Orthorhombic Y4GeBiSe2 from first principles

This crystal was built from Y4GeBiSe2 (P2/m) by rearranging the Se and Bi atoms into a pattern of space group Imma.

How was it computed?
We optimised the atoms and lattice with plane-wave r2SCAN in VASP, keeping the symmetry. For comparison we relaxed it with PBEsol (GPAW) and the machine-learned potential PET-OMAD-S.

Computing times, on virtual CPUs of a shared Intel Xeon server
Method | k-points | One run
r2SCAN (VASP) | 5×5×5 | not given
r2SCAN (GPAW) | 5×5×5 | 43 min on 8 CPUs
PBEsol (GPAW) | 5×5×5 | 4.7 min on 8 CPUs
PET-OMAD-S | n/a | under 1 s on 1 CPU
One run is the wall time to compute the 16-atom cell from scratch, at fixed geometry with those k-points, plus any analysis of its bands, orbitals and charges, which differs between methods.

The density of states is a broadened average over interpolated bands, and can be 20% or more from the value at the Fermi level itself.

Where are the atoms?
{"space_group": "Imma (No. 74)", "abc_angstrom": [8.429, 11.95, 8.452], "angles": [90, 90, 90], "sites": [["Ge", "4d", 0.25, 0.25, 0.75], ["Se", "4b", 0, 0, 0.5], ["Bi", "4a", 0, 0, 0], ["Se", "4c", 0.25, 0.25, 0.25], ["Y", "8g", 0.25, 0.0084, 0.75], ["Y", "4e", 0, 0.25, 0.514], ["Y", "4e", 0, 0.75, 0.0112]]}

What does the calculation predict?
Formation energy (eV/atom): r2SCAN gives −1.598, PBEsol gives −1.413, PET-OMAD-S gives −1.415
Volume per atom (Å³): r2SCAN gives 26.61, PBEsol gives 25.51, PET-OMAD-S gives 25.52
Bulk modulus (GPa): PET-OMAD-S gives 69
Density of states within 0.4 eV of E_F (states/eV per atom): r2SCAN gives 0.27, PBEsol gives 0.28

It has no band gap in r2SCAN, and the states at the Fermi level are mainly Y d.

What is known of its stability?
At 0 K, PET-OMAD-S finds no imaginary vibration at the zone centre. In r2SCAN another ordering, of space group Cmmm, lies 40 meV/atom lower.